Relaxed structures: Pt4Cu2Al9

One point defect at a time was put into Pt4Cu2Al9: Al vacancy (site 8 of 9); Pt vacancy (site 1 of 4); Pt vacancy (site 3 of 4). The perfect cell has 45 atoms. Its lattice was held, and the atoms relaxed.

A neutral Al vacancy (site 8 of 9) in Pt4Cu2Al9 (P3m1), 45-atom cell, relaxed in r2SCAN:
{"group": "P31m", "cell": {"a": 7.285, "c": 15.271}, "sites": [["Al", "1a", 0, 0, 0.2139], ["Al", "1a", 0, 0, 0.5479], ["Al", "2b", "1/3", "2/3", 0.2149], ["Al", "2b", "1/3", "2/3", 0.5487], ["Al", "2b", "1/3", "2/3", 0.884], ["Al", "3c", 0, 0.3145, 0.9823], ["Al", "3c", 0, 0.3336, 0.3273], ["Al", "3c", 0, 0.3354, 0.6718], ["Al", "3c", 0, 0.6661, 0.4504], ["Al", "3c", 0, 0.6675, 0.1194], ["Al", "3c", 0, 0.6901, 0.792], ["Cu", "1a", 0, 0, 0.0514], ["Cu", "1a", 0, 0, 0.3849], ["Cu", "2b", "1/3", "2/3", 0.0552], ["Cu", "2b", "1/3", "2/3", 0.3852], ["Pt", "1a", 0, 0, 0.7159], ["Pt", "2b", "1/3", "2/3", 0.7236], ["Pt", "3c", 0, 0.6476, 0.9564], ["Pt", "3c", 0, 0.6644, 0.6099], ["Pt", "3c", 0, 0.6669, 0.2832]]}

A neutral Al vacancy (site 8 of 9) in Pt4Cu2Al9 (P3m1), 45-atom cell, relaxed in PBEsol:
{"group": "P31m", "cell": {"a": 7.272, "c": 15.255}, "sites": [["Al", "1a", 0, 0, 0.4526], ["Al", "1a", 0, 0, 0.7865], ["Al", "2b", "1/3", "2/3", 0.1163], ["Al", "2b", "1/3", "2/3", 0.4518], ["Al", "2b", "1/3", "2/3", 0.7854], ["Al", "3c", 0, 0.309, 0.2076], ["Al", "3c", 0, 0.3331, 0.8804], ["Al", "3c", 0, 0.3339, 0.5495], ["Al", "3c", 0, 0.6644, 0.3284], ["Al", "3c", 0, 0.6664, 0.6723], ["Al", "3c", 0, 0.6863, 0.0175], ["Cu", "1a", 0, 0, 0.6157], ["Cu", "1a", 0, 0, 0.9489], ["Cu", "2b", "1/3", "2/3", 0.6152], ["Cu", "2b", "1/3", "2/3", 0.9454], ["Pt", "1a", 0, 0, 0.2845], ["Pt", "2b", "1/3", "2/3", 0.277], ["Pt", "3c", 0, 0.3331, 0.7164], ["Pt", "3c", 0, 0.3354, 0.3893], ["Pt", "3c", 0, 0.353, 0.0435]]}

A neutral Pt vacancy (site 1 of 4) in Pt4Cu2Al9 (P3m1), 45-atom cell, relaxed in r2SCAN:
{"group": "P31m", "cell": {"a": 7.285, "c": 15.271}, "sites": [["Al", "1a", 0, 0, 0.1303], ["Al", "1a", 0, 0, 0.4389], ["Al", "1a", 0, 0, 0.7863], ["Al", "2b", "1/3", "2/3", 0.1194], ["Al", "2b", "1/3", "2/3", 0.4493], ["Al", "2b", "1/3", "2/3", 0.7861], ["Al", "3c", 0, 0.3322, 0.8856], ["Al", "3c", 0, 0.3324, 0.546], ["Al", "3c", 0, 0.3366, 0.216], ["Al", "3c", 0, 0.6663, 0.9962], ["Al", "3c", 0, 0.6675, 0.6662], ["Al", "3c", 0, 0.6853, 0.328], ["Cu", "3c", 0, 0.3334, 0.0556], ["Cu", "3c", 0, 0.3359, 0.3831], ["Pt", "1a", 0, 0, 0.6061], ["Pt", "1a", 0, 0, 0.9558], ["Pt", "2b", "1/3", "2/3", 0.2829], ["Pt", "2b", "1/3", "2/3", 0.6099], ["Pt", "2b", "1/3", "2/3", 0.9529], ["Pt", "3c", 0, 0.3324, 0.7229]]}

A neutral Pt vacancy (site 1 of 4) in Pt4Cu2Al9 (P3m1), 45-atom cell, relaxed in PBEsol:
{"group": "P31m", "cell": {"a": 7.272, "c": 15.255}, "sites": [["Al", "1a", 0, 0, 0.2133], ["Al", "1a", 0, 0, 0.561], ["Al", "1a", 0, 0, 0.8686], ["Al", "2b", "1/3", "2/3", 0.2137], ["Al", "2b", "1/3", "2/3", 0.5504], ["Al", "2b", "1/3", "2/3", 0.8804], ["Al", "3c", 0, 0.3122, 0.6731], ["Al", "3c", 0, 0.3325, 0.3338], ["Al", "3c", 0, 0.3336, 0.003], ["Al", "3c", 0, 0.6625, 0.7844], ["Al", "3c", 0, 0.6676, 0.4544], ["Al", "3c", 0, 0.6679, 0.1146], ["Cu", "3c", 0, 0.6627, 0.6173], ["Cu", "3c", 0, 0.6669, 0.9448], ["Pt", "1a", 0, 0, 0.0435], ["Pt", "1a", 0, 0, 0.3935], ["Pt", "2b", "1/3", "2/3", 0.0468], ["Pt", "2b", "1/3", "2/3", 0.3894], ["Pt", "2b", "1/3", "2/3", 0.7164], ["Pt", "3c", 0, 0.6677, 0.2777]]}

A neutral Pt vacancy (site 3 of 4) in Pt4Cu2Al9 (P3m1), 45-atom cell, relaxed in r2SCAN:
{"group": "P31m", "cell": {"a": 7.285, "c": 15.271}, "sites": [["Al", "1a", 0, 0, 0.2153], ["Al", "1a", 0, 0, 0.5547], ["Al", "1a", 0, 0, 0.8784], ["Al", "2b", "1/3", "2/3", 0.2152], ["Al", "2b", "1/3", "2/3", 0.5472], ["Al", "2b", "1/3", "2/3", 0.8855], ["Al", "3c", 0, 0.3234, 0.664], ["Al", "3c", 0, 0.3329, 0.328], ["Al", "3c", 0, 0.3335, 0.9957], ["Al", "3c", 0, 0.6614, 0.7851], ["Al", "3c", 0, 0.6675, 0.1189], ["Al", "3c", 0, 0.6679, 0.4506], ["Cu", "1a", 0, 0, 0.053], ["Cu", "1a", 0, 0, 0.3874], ["Cu", "2b", "1/3", "2/3", 0.0547], ["Cu", "2b", "1/3", "2/3", 0.3849], ["Pt", "2b", "1/3", "2/3", 0.7237], ["Pt", "3c", 0, 0.6666, 0.2827], ["Pt", "3c", 0, 0.6667, 0.9515], ["Pt", "3c", 0, 0.6667, 0.6124]]}

A neutral Pt vacancy (site 3 of 4) in Pt4Cu2Al9 (P3m1), 45-atom cell, relaxed in PBEsol:
{"group": "P31m", "cell": {"a": 7.272, "c": 15.255}, "sites": [["Al", "1a", 0, 0, 0.1231], ["Al", "1a", 0, 0, 0.4453], ["Al", "1a", 0, 0, 0.7853], ["Al", "2b", "1/3", "2/3", 0.115], ["Al", "2b", "1/3", "2/3", 0.4532], ["Al", "2b", "1/3", "2/3", 0.7853], ["Al", "3c", 0, 0.332, 0.5492], ["Al", "3c", 0, 0.3325, 0.881], ["Al", "3c", 0, 0.3377, 0.2149], ["Al", "3c", 0, 0.6666, 0.0041], ["Al", "3c", 0, 0.6671, 0.6716], ["Al", "3c", 0, 0.6786, 0.3344], ["Cu", "1a", 0, 0, 0.6129], ["Cu", "1a", 0, 0, 0.9479], ["Cu", "2b", "1/3", "2/3", 0.6157], ["Cu", "2b", "1/3", "2/3", 0.946], ["Pt", "2b", "1/3", "2/3", 0.2772], ["Pt", "3c", 0, 0.3332, 0.0483], ["Pt", "3c", 0, 0.3333, 0.7169], ["Pt", "3c", 0, 0.3345, 0.3872]]}
